Relaxed structures from a DFT study of interstitial P in YOF (R-3m)

They can include metastable forms and reference structures, such as a clean host or a free molecule. Learned potentials proposed many of the starting structures, and made any amorphous part.

A periodic cell (44 F, 44 O and 44 Y atoms), relaxed in r2SCAN:
132
Lattice="-1.8981 -1.0959 12.5995 -11.3886 2.1917 -6.2998 3.7962 -10.9587 -6.2998" pbc="T T T"
O -7.629 -8.764 -10.336
O -5.776 -7.621 -8.652
O -7.608 -4.374 -8.614
Y -3.945 -8.658 -8.147
Y -5.722 -5.447 -8.06
Y -7.626 -8.76 -8.046
F -1.897 -9.404 -7.123
F -7.588 -6.559 -6.983
F -3.832 -6.609 -7.01
F -9.487 -3.281 -7
F -0.081 -8.882 -5.641
F -7.597 -8.77 -5.624
F -3.739 -8.818 -5.642
F -9.479 -5.465 -5.628
F -5.683 -5.494 -5.629
F -1.894 -5.532 -5.643
F -7.606 -2.19 -5.618
F -9.51 1.099 -5.633
Y -5.693 -9.869 -4.555
Y 1.864 -9.865 -4.563
Y -7.578 -6.587 -4.588
Y -3.772 -6.616 -4.57
Y -0.018 -6.59 -4.567
Y -9.485 -3.266 -4.581
Y -5.69 -3.338 -4.606
Y -7.585 0.002 -4.546
Y -1.894 -9.956 -4.303
O -5.674 -7.684 -4.023
O -1.888 -7.687 -3.953
O 1.87 -7.671 -4.034
O -7.605 -4.397 -4.028
O -3.773 -4.427 -4.024
O -5.698 -1.158 -4.033
O -9.475 -1.065 -3.995
O -5.735 -9.857 -2.262
O 1.904 -9.843 -2.27
O -7.581 -6.589 -2.315
O -3.792 -6.601 -2.281
O -0.001 -6.568 -2.283
O -5.689 -3.393 -2.335
O -9.5 -3.271 -2.317
O -1.882 -3.297 -2.315
O -11.385 0.014 -2.293
O -7.527 0.064 -2.269
O -3.897 0.052 -2.219
O -1.901 -9.893 -2.137
Y -9.466 -7.669 -1.76
Y -7.611 -4.412 -1.751
Y -5.692 -7.677 -1.736
Y -1.891 -7.66 -1.696
Y 1.897 -7.657 -1.748
Y -3.774 -4.424 -1.745
Y 0.003 -4.378 -1.746
Y -5.696 -1.302 -1.748
Y -9.473 -1.068 -1.736
Y -1.928 -1.094 -1.725
F -3.772 -2.252 -0.775
F -7.622 -2.23 -0.777
F -3.824 -8.772 -0.666
F 0.022 -8.751 -0.674
F -7.625 -8.75 -0.691
F -9.473 -5.472 -0.703
F -5.704 -5.496 -0.688
F -1.892 -5.474 -0.68
F -0.046 -2.166 -0.684
F -9.496 1.157 -0.724
F -5.917 0.608 -0.316
F 0.015 -10.967 0.7
F -9.52 -7.653 0.666
F -5.71 -7.665 0.676
F -1.907 -7.663 0.684
F -7.593 -4.353 0.674
F -3.806 -4.368 0.672
F 0.019 -4.355 0.668
F -9.44 -1.055 0.663
F -1.976 -1.058 0.662
Y -7.652 -8.734 1.674
Y -3.802 -8.738 1.724
Y 0.041 -8.732 1.686
Y -5.705 -5.467 1.721
Y -9.506 -5.446 1.711
Y -1.905 -5.447 1.729
Y -11.386 -2.191 1.725
Y -3.886 -2.151 1.73
Y -0.016 -2.185 1.733
Y -7.514 -2.145 1.727
O 1.912 -9.864 2.268
O -5.752 -9.823 2.255
O -1.852 -9.841 2.263
O -3.799 -6.553 2.273
O -7.613 -6.549 2.26
O -0.002 -6.545 2.256
O -9.526 -3.279 2.285
O -5.699 -3.33 2.332
O -1.883 -3.285 2.293
O -11.391 -0.001 2.28
O -7.641 0.026 2.402
O -3.763 0.008 2.405
O -3.792 -8.743 3.96
O 0.071 -8.709 3.957
O -5.704 -5.505 4.018
O -1.895 -5.482 4.01
O -11.406 -2.173 4.012
O -7.591 -2.196 4.026
O -3.812 -2.202 4.04
Y -1.756 -9.774 4.466
Y -3.801 -6.569 4.546
Y 0.017 -6.531 4.544
Y -9.499 -3.276 4.54
Y -1.903 -3.283 4.545
Y -5.699 -3.299 4.578
Y -11.411 0.003 4.565
Y -7.64 -0.025 4.635
Y -3.77 -0.03 4.638
F 0.012 -10.907 5.562
F -1.869 -7.714 5.599
F -7.616 -4.395 5.604
F -3.79 -4.411 5.614
F 0.013 -4.351 5.615
F -9.497 -1.097 5.635
F -1.89 -1.103 5.617
F -5.719 -1.13 5.686
F -0.007 -6.57 6.944
F -5.688 -3.333 6.994
F -1.927 -3.277 6.994
F -7.609 0.01 7.054
Y -3.798 -4.393 8.029
Y -1.905 -1.102 8.04
Y -5.725 -1.102 8.061
O -1.893 -5.496 8.569
O -3.843 -2.18 8.618
O -1.912 -1.097 10.297

A periodic cell (22 F, 22 O, 1 P and 22 Y atoms, charge +5), relaxed in r2SCAN:
67
Lattice="7.5924 -6.5752 0 -7.5924 -2.1917 6.2998 -1.8981 -7.6711 -6.2998" pbc="T T T"
Y -1.968 -9.818 -4.65
Y 3.713 -13.315 -4.587
O 0.386 -10.47 -4.121
O -1.938 -7.706 -4.05
O 1.92 -7.719 -4.053
O 2.869 -11.077 -3.843
P 1.476 -11.051 -3.21
O 0.801 -12.328 -2.713
O 5.532 -10.002 -2.356
O -0.021 -6.609 -2.368
O -1.852 -9.919 -2.328
O -5.74 -9.826 -2.258
O -3.752 -6.532 -2.298
O 1.691 -10.07 -2.044
Y -3.819 -10.935 -1.886
Y -1.884 -7.662 -1.767
Y 1.873 -7.643 -1.789
Y -0.018 -4.413 -1.754
Y -5.593 -7.698 -1.671
Y 5.594 -7.743 -1.731
Y 3.895 -11.079 -1.402
Y -0.294 -10.81 -1.197
F -0.087 -14.707 -0.807
F 1.795 -5.575 -0.776
F -1.724 -12.305 -0.698
F 3.691 -8.854 -0.727
F -3.74 -8.795 -0.701
F -0.091 -2.272 -0.707
F -0.058 -8.715 -0.61
F -1.804 -5.482 -0.598
F 1.898 -12.119 -0.504
F -7.613 -10.672 0.401
F -3.607 -11.129 0.529
F 3.618 -4.365 0.516
F 1.865 -7.714 0.634
F -5.671 -7.781 0.717
F 5.633 -7.716 0.67
F -1.831 -7.632 0.765
F -3.739 -4.416 0.8
F 0.183 -4.332 0.829
F -2.251 -14.129 0.928
F -0.055 -10.931 0.918
Y -5.676 -11.587 0.993
Y 1.924 -5.661 1.483
Y 3.748 -8.798 1.735
Y -7.645 -8.702 1.715
Y -3.739 -8.701 1.731
Y -1.834 -12.035 1.792
Y -0.028 -8.715 1.83
Y -5.671 -5.539 1.772
Y -1.827 -5.493 1.793
O -1.881 -3.262 2.248
O -1.933 -9.882 2.318
O 1.864 -9.87 2.252
O -7.617 -6.58 2.283
O -3.761 -6.581 2.287
O 3.738 -6.637 2.3
O 0.171 -6.522 2.489
O -3.85 -8.805 3.989
O -5.755 -5.532 4.002
O -1.913 -5.485 4.015
O -0.09 -8.815 4.063
Y -5.79 -3.341 4.424
Y -3.846 -6.623 4.51
Y -0.241 -6.709 4.694
F -3.833 -4.374 5.234
F -2.009 -7.737 5.644

A periodic cell (44 F, 44 O, 1 P and 44 Y atoms, charge +5), relaxed in r2SCAN:
133
Lattice="-1.8981 -1.0959 12.5995 -11.3886 2.1917 -6.2998 3.7962 -10.9587 -6.2998" pbc="T T T"
O -5.807 -7.798 -8.733
O -7.622 -4.377 -8.575
Y -3.765 -8.779 -8.061
Y -5.739 -5.541 -8.044
Y -7.438 -8.876 -7.757
F -7.672 -6.661 -7.082
F -1.925 -9.853 -6.982
F -3.889 -6.649 -7.02
F -9.51 -3.295 -6.964
F -0.05 -8.712 -5.733
F -5.748 -5.509 -5.655
F -1.922 -5.35 -5.713
F -3.764 -8.772 -5.589
F -9.458 -5.474 -5.615
F -7.587 -2.183 -5.604
F -7.528 -8.766 -5.544
F -9.853 1.321 -5.324
Y 1.926 -9.466 -5.198
Y -1.972 -9.769 -4.581
Y -3.82 -6.56 -4.596
Y -0.017 -6.502 -4.567
Y -5.673 -9.87 -4.512
Y -7.559 -6.551 -4.548
Y -9.454 -3.304 -4.519
Y -5.719 -3.308 -4.531
Y -7.58 -0.025 -4.532
O 0.357 -10.59 -4.063
O -5.665 -7.67 -4.005
O 1.936 -7.704 -4.029
O -1.886 -7.627 -4.021
O -7.59 -4.39 -3.975
O -3.816 -4.406 -4.017
O -9.484 -1.118 -4.002
O -5.725 -1.109 -3.967
O -5.684 -9.871 -2.281
O -7.539 -6.557 -2.297
O -3.781 -6.572 -2.306
O 0.024 -6.584 -2.296
O -5.703 -3.289 -2.279
O -1.908 -3.3 -2.303
O -11.302 0.026 -2.274
O -7.594 0.011 -2.281
O -3.817 -0.011 -2.263
O -1.89 -9.866 -2.248
O -9.431 -3.291 -2.213
O 1.637 -10.074 -1.989
Y -5.658 -7.653 -1.752
Y -9.389 -7.647 -1.813
Y -3.814 -4.405 -1.774
Y -1.891 -1.133 -1.782
Y -1.921 -7.583 -1.731
Y 1.897 -7.561 -1.687
Y -7.549 -4.388 -1.687
Y -0.018 -4.373 -1.723
Y -9.414 -1.127 -1.689
Y -5.705 -1.095 -1.714
Y -0.349 -10.761 -1.124
F -7.483 -8.774 -0.701
F -3.773 -8.759 -0.685
F -5.678 -5.479 -0.653
F -1.897 -5.47 -0.679
F -3.842 -2.253 -0.724
F -0.025 -8.682 -0.564
F -9.418 -5.556 -0.576
F 0.001 -2.219 -0.64
F -7.488 -2.126 -0.574
F -9.425 1.102 -0.617
F -2.019 -1.049 0.525
F -9.328 -7.857 0.687
F -5.621 -7.615 0.706
F -1.882 -7.639 0.714
F -3.8 -4.399 0.678
F -0.007 -4.406 0.717
F -9.451 -1.091 0.737
F -7.495 -4.303 0.787
F -5.486 -0.985 0.848
F -0.033 -10.93 0.954
Y -3.756 -2.352 1.506
Y -7.356 -8.665 1.656
Y -3.74 -8.738 1.709
Y 0.003 -2.354 1.722
Y -5.653 -5.453 1.781
Y -1.868 -5.517 1.771
Y -9.419 -5.381 1.771
Y -11.374 -2.188 1.772
Y -7.568 -2.147 1.804
Y 0.04 -8.689 1.854
O -5.611 -9.871 2.241
O 1.941 -9.854 2.293
O -1.897 -9.839 2.292
O -7.563 -6.546 2.298
O -3.775 -6.541 2.317
O -9.453 -3.259 2.338
O -1.924 -3.319 2.316
O -11.372 -0.011 2.328
O -7.549 0.025 2.327
O 0.032 -6.54 2.354
O -5.537 -3.203 2.469
O -0.972 -0.207 2.564
P -2.365 -0.16 3.195
O -3.05 -1.425 3.721
O -3.816 -8.731 3.995
O -11.403 -2.191 4.033
O 0.042 -8.721 4.057
O -5.737 -5.528 4.061
O -1.864 -5.465 4.079
O -7.658 -2.165 4.09
Y -1.95 -9.815 4.483
Y -3.782 -6.567 4.558
Y 0.041 -6.56 4.633
Y -9.55 -3.269 4.619
Y -1.739 -3.331 4.647
Y -11.403 0.001 4.579
Y -7.676 0.017 4.598
Y -5.914 -3.425 4.682
F 0.018 -10.902 5.326
F -3.821 -3.955 5.335
F -1.897 -7.659 5.622
F -7.67 -4.441 5.615
F 0.057 -4.351 5.641
F -5.57 -1.317 5.617
F -9.624 -0.996 5.737
F -1.849 -1.155 5.834
F -7.473 -0.06 6.928
F 0.031 -6.569 7.026
F -5.746 -3.356 7.026
F -1.888 -3.387 7.013
Y -3.806 -4.381 8.054
Y -5.742 -1.147 8.144
Y -1.867 -1.133 8.114
O -1.907 -5.49 8.617
O -3.799 -2.211 8.584
O -1.873 -1.108 10.348

A periodic cell (22 F, 22 O, 1 P and 22 Y atoms, charge +5), relaxed in r2SCAN:
67
Lattice="7.5924 -6.5752 0 -7.5924 -2.1917 6.2998 -1.8981 -7.6711 -6.2998" pbc="T T T"
F 2.231 -11.779 -5.536
F -0.272 -8.649 -5.472
Y 3.614 -13.187 -4.66
Y 1.745 -9.766 -4.726
O -0.049 -10.999 -4.187
O 4.514 -10.925 -3.806
O -1.816 -6.514 -3.77
P -1.797 -5.044 -3.313
O -1.959 -9.529 -2.631
O 1.993 -9.957 -2.508
O -3.965 -6.567 -2.46
O -0.019 -13.118 -2.354
O 0.282 -6.544 -2.302
Y 0.01 -10.877 -1.965
Y -3.857 -10.825 -1.898
Y 2.03 -7.764 -1.796
Y -5.75 -7.667 -1.792
O -1.78 -4.834 -1.815
Y -1.918 -7.616 -1.574
Y 3.568 -11.135 -1.485
Y 0.433 -4.5 -1.525
F -1.884 -11.663 -1.053
F 4.103 -8.907 -0.889
F 0.045 -8.834 -0.86
F -0.161 -2.34 -0.88
F 1.766 -12.075 -0.69
F -5.874 -11.954 -0.731
F -7.521 -8.797 -0.681
F -3.858 -8.758 -0.691
F 2.193 -5.353 -0.524
F -2.943 -6.179 -0.162
F -1.792 -13.889 0.377
F 1.937 -7.759 0.536
F -3.881 -11.07 0.558
F 0.093 -10.957 0.648
F -0.106 -4.529 0.615
F -1.79 -8.054 0.672
F -3.944 -4.233 0.724
F -5.753 -7.515 0.806
F 5.923 -7.529 0.765
Y -1.887 -11.712 1.107
Y -7.337 -8.794 1.602
Y -0.079 -2.395 1.553
Y 0.056 -8.781 1.715
Y -3.741 -8.701 1.739
Y 3.762 -8.742 1.679
Y 1.843 -5.556 1.724
Y -5.573 -5.386 1.709
Y -1.932 -5.506 1.754
O -5.6 -9.873 2.183
O -0.03 -6.612 2.208
O 3.729 -6.574 2.164
O -1.949 -3.312 2.179
O 1.896 -9.832 2.297
O -3.768 -6.563 2.341
O -1.895 -10.013 2.4
O -8.103 -6.545 2.457
O -5.663 -5.479 3.899
O -3.833 -2.137 3.898
O -3.765 -8.722 4
O 0.011 -8.715 3.982
O -1.871 -5.39 4.012
Y 0.007 -6.537 4.474
Y -5.711 -3.233 4.483
Y -1.867 -9.678 4.584
Y -3.696 -6.5 4.553
F -1.869 -7.635 5.594

A periodic cell (44 F, 44 O, 1 P and 44 Y atoms, charge +5), relaxed in r2SCAN:
133
Lattice="-1.8981 -1.0959 12.5995 -11.3886 2.1917 -6.2998 3.7962 -10.9587 -6.2998" pbc="T T T"
O -7.625 -8.796 -10.384
O -5.695 -7.692 -8.673
O -7.594 -4.389 -8.646
Y -7.563 -8.774 -8.103
Y -3.805 -8.779 -8.13
Y -5.699 -5.495 -8.128
F -1.587 -10.068 -7.337
F -3.837 -6.627 -7.021
F -7.459 -6.503 -6.941
F -9.368 -3.219 -6.922
F -3.62 -8.875 -5.749
F 0.014 -8.779 -5.668
F -7.561 -8.741 -5.689
F -9.546 -5.5 -5.681
F -9.488 1.154 -5.644
F -7.425 -1.985 -5.479
F -5.401 -5.359 -5.368
F -2.2 -5.348 -5.43
Y -3.771 -6.826 -4.681
Y -5.93 -3.351 -4.671
Y 1.909 -9.862 -4.587
Y -7.578 -6.582 -4.613
Y 0.075 -6.633 -4.551
Y -9.576 -3.287 -4.581
Y -7.792 0.112 -4.642
Y -1.837 -9.869 -4.549
O -5.672 -7.734 -4.104
O -7.708 -4.423 -4.132
O -9.551 -1.086 -4.056
O -1.847 -7.672 -4.038
O 1.918 -7.702 -4.041
O -5.039 -1.072 -3.783
O -3.776 -3.278 -3.728
P -3.763 -1.801 -3.291
O -3.812 -6.365 -2.484
O -5.942 -3.269 -2.461
O -1.871 -9.804 -2.364
O -7.577 -6.582 -2.357
O -7.591 -0.078 -2.402
O -5.687 -9.817 -2.349
O 1.959 -9.835 -2.319
O 0.067 -6.599 -2.273
O -9.538 -3.269 -2.303
O -1.692 -3.279 -2.288
O -11.401 -0.003 -2.303
Y 0.069 -10.931 -1.837
Y -9.478 -7.649 -1.793
Y -5.688 -7.639 -1.804
Y -1.868 -7.638 -1.767
Y -7.673 -4.426 -1.755
O -3.723 -1.552 -1.797
Y -9.556 -1.1 -1.759
Y 1.956 -7.68 -1.732
Y 0.103 -4.443 -1.718
Y -3.828 -4.368 -1.529
Y -1.504 -1.192 -1.531
Y -5.984 -1.268 -1.441
F -7.614 -8.76 -0.777
F -3.774 -8.694 -0.766
F -0.04 -8.843 -0.675
F -9.487 -5.526 -0.735
F -5.679 -5.473 -0.735
F -1.916 -5.503 -0.748
F -9.441 1.095 -0.744
F -7.743 -2.252 -0.622
F 0.185 -2.222 -0.62
F -4.894 -2.875 -0.189
F -9.585 -7.751 0.558
F -5.699 -7.667 0.617
F -7.601 -4.421 0.643
F -1.982 -1.244 0.609
F -9.5 -1.099 0.648
F 0.103 -11.072 0.667
F -1.906 -7.701 0.708
F -3.68 -4.56 0.75
F -0.053 -4.423 0.657
F -5.813 -0.944 0.763
Y -7.628 -8.75 1.652
Y -3.843 -8.704 1.711
Y 0.029 -8.711 1.718
Y -9.49 -5.484 1.687
Y -5.723 -5.479 1.691
Y -11.306 -2.206 1.705
Y -9.454 1.053 1.651
Y -1.898 -5.517 1.76
Y -3.846 -2.254 1.777
Y -7.603 -2.216 1.758
Y -0.051 -2.228 1.759
O -5.71 -9.83 2.241
O 1.918 -9.829 2.247
O -7.616 -6.596 2.229
O -11.327 0.011 2.219
O -1.893 -9.934 2.319
O -3.835 -6.6 2.307
O -0.001 -6.59 2.295
O -9.477 -3.303 2.272
O -5.735 -3.315 2.303
O -1.924 -3.308 2.312
O -7.608 0.013 2.269
O -3.746 -0.032 2.252
O -3.813 -8.746 3.988
O -0.012 -8.728 4.012
O -5.724 -5.488 3.983
O -1.919 -5.5 4.006
O -11.365 -2.187 3.952
O -7.611 -2.182 4.008
O -3.819 -2.209 4.019
Y -7.623 0.051 4.447
Y -3.852 -6.548 4.531
Y -9.477 -3.289 4.519
Y -5.73 -3.316 4.516
Y -1.926 -3.289 4.537
Y -11.289 0.01 4.49
Y -1.91 -9.658 4.599
Y -0.012 -6.54 4.58
F -5.691 -0.93 5.347
F -0.206 -11.126 5.355
F -7.676 -4.453 5.606
F -9.519 -1.069 5.567
F -1.854 -1.092 5.562
F -2.018 -7.614 5.684
F -3.766 -4.41 5.656
F -0.104 -4.334 5.654
F -5.777 -3.036 6.744
F 0.043 -6.597 6.938
F -7.681 -0.037 6.941
F -2.057 -3.118 7.142
Y -5.7 -0.77 7.468
Y -1.69 -0.982 7.918
Y -3.547 -4.482 7.967
O -1.807 -5.545 8.523
O -4.381 -2.208 8.753
O -1.861 -1.134 10.157

A periodic cell (22 F, 22 O, 1 P and 22 Y atoms, charge +5), relaxed in HSE06:
67
Lattice="7.5924 -6.5752 0 -7.5924 -2.1917 6.2998 -1.8981 -7.6711 -6.2998" pbc="T T T"
Y 3.714 -13.312 -4.579
Y -1.984 -9.824 -4.64
O 0.391 -10.456 -4.138
O 1.922 -7.71 -4.053
O -1.94 -7.712 -4.05
O 2.861 -11.077 -3.853
P 1.47 -11.043 -3.213
O 0.8 -12.324 -2.713
O 5.536 -10.002 -2.362
O -0.021 -6.606 -2.37
O -1.86 -9.921 -2.328
O -5.736 -9.834 -2.264
O -3.749 -6.538 -2.297
O 1.68 -10.071 -2.035
Y -3.818 -10.939 -1.887
Y -1.884 -7.667 -1.78
Y 1.877 -7.636 -1.798
Y -0.015 -4.41 -1.761
Y -5.587 -7.702 -1.68
Y 5.596 -7.743 -1.738
Y 3.903 -11.082 -1.409
Y -0.296 -10.805 -1.204
F -0.084 -14.706 -0.829
F 1.79 -5.582 -0.774
F -1.717 -12.299 -0.713
F 3.693 -8.857 -0.737
F -3.742 -8.795 -0.708
F -0.093 -2.28 -0.705
F -0.066 -8.724 -0.617
F -1.804 -5.481 -0.604
F 1.902 -12.118 -0.494
F -7.608 -10.67 0.395
F -3.62 -11.134 0.541
F 3.608 -4.385 0.51
F 1.862 -7.712 0.639
F -5.668 -7.78 0.718
F 5.631 -7.71 0.681
F -1.834 -7.63 0.781
F -3.735 -4.414 0.783
F -2.255 -14.119 0.945
F -0.062 -10.926 0.897
F 0.19 -4.333 0.851
Y -5.679 -11.578 1.003
Y 1.924 -5.676 1.484
Y 3.743 -8.801 1.745
Y -7.642 -8.701 1.724
Y -3.74 -8.696 1.744
Y -1.822 -12.028 1.793
Y -0.03 -8.714 1.841
Y -5.664 -5.539 1.772
Y -1.831 -5.496 1.802
O -1.93 -9.881 2.325
O 1.861 -9.873 2.258
O -7.608 -6.578 2.286
O -3.763 -6.58 2.298
O 3.741 -6.645 2.302
O -1.892 -3.267 2.255
O 0.167 -6.531 2.486
O -3.847 -8.795 3.99
O -5.75 -5.527 3.995
O -1.916 -5.486 4.012
O -0.087 -8.818 4.059
Y -5.789 -3.343 4.421
Y -3.845 -6.618 4.514
Y -0.237 -6.71 4.682
F -3.831 -4.368 5.263
F -1.99 -7.735 5.639

A periodic cell (22 F, 22 O, 1 P and 22 Y atoms, charge +4, net moment 1 μB), relaxed in HSE06:
67
Lattice="7.5924 -6.5752 0 -7.5924 -2.1917 6.2998 -1.8981 -7.6711 -6.2998" pbc="T T T"
F 0.021 -8.814 -5.679
Y 1.87 -9.864 -4.599
Y -1.869 -9.832 -4.605
Y 3.83 -13.199 -4.55
O 3.762 -10.982 -4.076
O -0.024 -10.985 -4.031
O -1.849 -7.703 -4.045
O 1.935 -7.702 -4.035
O -0.057 -13.245 -2.364
O 1.858 -9.875 -2.369
O -1.935 -9.886 -2.35
O 5.641 -9.815 -2.333
O -3.787 -6.599 -2.319
O 0.037 -6.572 -2.327
Y 3.717 -10.947 -1.884
Y 0 -4.351 -1.897
Y -0.031 -10.962 -1.804
Y -3.804 -10.903 -1.764
Y -5.63 -7.676 -1.783
Y -1.874 -7.708 -1.808
Y 1.886 -7.703 -1.784
Y 5.689 -7.643 -1.739
Y -1.602 -14.312 -1.338
F -1.894 -5.426 -0.995
F 1.792 -12.103 -0.775
F -3.862 -8.841 -0.753
F 0.047 -2.176 -0.849
F -1.927 -12.105 -0.723
F 0.052 -8.814 -0.744
F 3.705 -8.701 -0.684
F 1.845 -5.529 -0.65
F -7.385 -8.741 -0.561
F -1.911 -7.728 0.474
F -3.79 -10.969 0.648
F -0.052 -10.963 0.647
F -3.916 -4.441 0.56
F 0.041 -4.36 0.568
F 5.706 -7.809 0.697
F 3.728 -4.403 0.736
F -1.847 -14.275 0.799
F 1.718 -7.574 0.861
F -5.417 -7.521 0.869
Y -1.924 -5.088 1.079
Y -3.783 -8.901 1.647
Y -0.015 -8.881 1.614
Y -5.845 -5.426 1.61
Y -1.96 -12.053 1.736
Y 3.74 -8.711 1.714
Y 1.961 -5.45 1.749
Y -7.539 -8.807 1.782
O 1.846 -9.889 2.244
O -7.619 -6.55 2.22
O -1.882 -9.852 2.283
O 3.805 -6.568 2.271
O -0.546 -6.523 2.261
O -1.939 -3.367 2.269
O -3.132 -6.571 2.354
P -1.803 -6.874 3.109
O -3.812 -8.676 3.948
O -5.605 -5.572 3.855
O -3.809 -2.209 3.942
O 0.054 -8.603 3.964
O -1.809 -5.835 4.251
Y -5.655 -3.331 4.492
Y -4.016 -6.666 4.845
F -3.745 -4.454 5.511
F -1.909 -7.796 5.771

A periodic cell (22 F, 22 O, 1 P and 22 Y atoms, charge +3), relaxed in HSE06:
67
Lattice="7.5924 -6.5752 0 -7.5924 -2.1917 6.2998 -1.8981 -7.6711 -6.2998" pbc="T T T"
F 0.014 -8.804 -5.675
Y 1.874 -9.871 -4.599
Y -1.869 -9.816 -4.611
Y 3.823 -13.197 -4.546
O 3.769 -10.987 -4.075
O -0.025 -10.98 -4.027
O -1.855 -7.695 -4.034
O 1.919 -7.715 -4.046
O -0.069 -13.248 -2.365
O 1.865 -9.89 -2.363
O -1.929 -9.893 -2.345
O 5.648 -9.822 -2.323
O -3.787 -6.598 -2.315
O 0.024 -6.575 -2.324
Y 3.735 -10.942 -1.872
Y -0.002 -4.352 -1.882
Y -0.03 -10.972 -1.791
Y -3.802 -10.935 -1.776
Y -5.641 -7.685 -1.779
Y -1.88 -7.716 -1.79
Y 1.874 -7.714 -1.782
Y 5.706 -7.589 -1.779
Y -1.659 -14.338 -1.406
F -1.889 -5.444 -0.945
F -5.651 -12.131 -0.754
F 1.799 -12.117 -0.768
F -3.863 -8.844 -0.756
F 0.04 -2.195 -0.824
F -1.908 -12.107 -0.71
F 0.047 -8.824 -0.735
F 3.707 -8.701 -0.678
F -7.396 -8.71 -0.563
F 1.843 -5.521 -0.649
F -1.913 -7.788 0.496
F -3.904 -4.413 0.538
F -3.788 -10.971 0.649
F 0.047 -4.334 0.57
F -0.024 -10.966 0.661
F 5.708 -7.742 0.674
F 3.721 -4.413 0.728
F -1.852 -14.288 0.762
F 1.717 -7.581 0.859
F -5.432 -7.547 0.864
Y -1.918 -5.067 1.14
Y -5.803 -5.437 1.624
Y -1.943 -12.068 1.728
Y -3.77 -8.89 1.675
Y -0.021 -8.869 1.674
Y 3.736 -8.7 1.705
Y 1.925 -5.449 1.747
Y -7.542 -8.802 1.773
O 1.879 -9.903 2.229
O -7.607 -6.558 2.225
O -0.528 -6.48 2.247
O -1.932 -3.287 2.242
O -1.88 -9.911 2.278
O 3.792 -6.561 2.275
O -3.192 -6.505 2.31
P -1.84 -6.92 3.093
O -5.606 -5.586 3.867
O -3.801 -2.213 3.944
O -3.888 -8.728 3.962
O 0.173 -8.698 4
O -1.837 -5.714 4.148
Y -5.639 -3.35 4.499
Y -3.982 -6.679 4.816
F -1.908 -7.738 5.752

A periodic cell (22 F, 22 O, 1 P and 22 Y atoms, charge +2, net moment 1 μB), relaxed in HSE06:
67
Lattice="7.5924 -6.5752 0 -7.5924 -2.1917 6.2998 -1.8981 -7.6711 -6.2998" pbc="T T T"
F -0.099 -8.751 -5.658
F 1.987 -12.001 -5.519
Y 1.689 -9.829 -4.674
Y -1.976 -9.849 -4.582
Y 3.793 -13.181 -4.528
O -0.079 -10.94 -4.081
O 1.847 -7.714 -4.024
O -1.913 -7.633 -3.997
O 3.829 -10.774 -3.909
P 4.132 -9.383 -3.144
O 5.513 -9.786 -2.409
O 0.024 -13.132 -2.336
O 1.823 -9.983 -2.3
O -5.728 -9.868 -2.277
O -1.936 -9.834 -2.334
O -3.836 -6.557 -2.286
O 0.033 -6.563 -2.283
Y -3.829 -10.93 -1.771
Y -0.055 -10.943 -1.835
Y 1.926 -7.73 -1.753
Y -5.731 -7.714 -1.729
Y -1.888 -7.674 -1.736
Y 0.06 -4.431 -1.702
Y 3.591 -11.181 -1.373
F -1.838 -12.03 -0.791
F -0.115 -2.23 -0.788
F -5.746 -12.056 -0.682
F -3.801 -8.734 -0.691
F -0.009 -8.747 -0.725
F 1.936 -5.458 -0.682
F -1.933 -5.387 -0.737
F 1.83 -12.177 -0.592
F -7.608 -8.706 -0.65
F 3.779 -8.878 -0.541
F -3.749 -10.984 0.55
F 0.11 -10.908 0.587
F -1.945 -14.146 0.719
F -1.893 -7.61 0.66
F 1.902 -7.645 0.669
F 5.705 -7.596 0.672
F -0.024 -4.392 0.654
F -5.682 -7.707 0.77
F -3.829 -4.489 0.809
Y -1.608 -11.959 1.396
Y -3.77 -8.81 1.745
Y 0.059 -8.704 1.707
Y 1.908 -5.484 1.721
Y 3.771 -8.754 1.76
Y -7.601 -8.747 1.755
Y -5.651 -5.523 1.834
Y -1.877 -5.491 1.778
O 1.892 -9.874 2.305
O -1.752 -9.816 2.252
O -3.771 -6.628 2.343
O 3.812 -6.586 2.301
O -7.603 -6.526 2.321
O 0.022 -6.546 2.294
O -1.934 -3.271 2.265
O -3.759 -8.778 4.039
O 0.04 -8.697 4.016
O -5.691 -5.497 4.041
O -1.888 -5.453 4.01
Y 0.033 -6.534 4.53
Y -5.705 -3.283 4.542
Y -1.802 -9.665 4.61
Y -3.772 -6.574 4.57
F -1.87 -7.615 5.626

A periodic cell (22 F, 22 O, 1 P and 22 Y atoms, charge +1), relaxed in HSE06:
67
Lattice="7.5924 -6.5752 0 -7.5924 -2.1917 6.2998 -1.8981 -7.6711 -6.2998" pbc="T T T"
F -0.084 -8.758 -5.646
F 1.976 -12.015 -5.523
Y 1.701 -9.852 -4.637
Y -1.974 -9.846 -4.585
Y 3.799 -13.154 -4.504
O -0.099 -10.963 -4.089
O 1.858 -7.721 -4.027
O -1.905 -7.632 -3.994
O 3.799 -10.837 -3.87
P 4.139 -9.365 -3.137
O 5.612 -9.777 -2.442
O 0.015 -13.145 -2.329
O 1.707 -9.969 -2.302
O -5.721 -9.866 -2.264
O -1.946 -9.837 -2.336
O -3.83 -6.579 -2.273
O 0.043 -6.572 -2.285
Y -0.091 -10.963 -1.813
Y -3.83 -10.937 -1.773
Y 1.947 -7.775 -1.764
Y -5.719 -7.703 -1.717
Y -1.888 -7.664 -1.732
Y 0.036 -4.424 -1.735
Y 3.593 -11.114 -1.438
F -1.866 -12.045 -0.77
F -1.933 -5.387 -0.761
F -0.087 -2.217 -0.768
F -5.762 -12.08 -0.683
F -3.787 -8.742 -0.69
F -0.028 -8.737 -0.692
F 1.933 -5.439 -0.683
F 1.827 -12.152 -0.613
F -7.598 -8.71 -0.641
F 3.793 -8.863 -0.476
F -3.781 -10.983 0.498
F 0.088 -10.913 0.605
F -1.899 -7.573 0.642
F -0.043 -4.397 0.643
F -1.94 -14.161 0.719
F -5.666 -7.712 0.747
F 1.912 -7.627 0.664
F 5.721 -7.581 0.678
F -3.826 -4.498 0.789
Y -1.664 -11.94 1.46
Y 0.083 -8.69 1.703
Y 1.903 -5.483 1.718
Y -3.745 -8.854 1.75
Y -7.589 -8.75 1.754
Y 3.78 -8.746 1.769
Y -5.652 -5.529 1.806
Y -1.892 -5.496 1.762
O 1.908 -9.871 2.303
O -1.711 -9.715 2.251
O -7.58 -6.555 2.297
O -3.777 -6.64 2.341
O 3.811 -6.579 2.31
O 0.017 -6.538 2.297
O -1.935 -3.271 2.259
O -3.754 -8.788 4.044
O 0.067 -8.695 4.035
O -5.699 -5.493 4.02
O -1.898 -5.457 3.999
Y 0.027 -6.536 4.542
Y -5.696 -3.291 4.547
Y -1.789 -9.678 4.592
Y -3.786 -6.585 4.56
F -1.873 -7.614 5.615
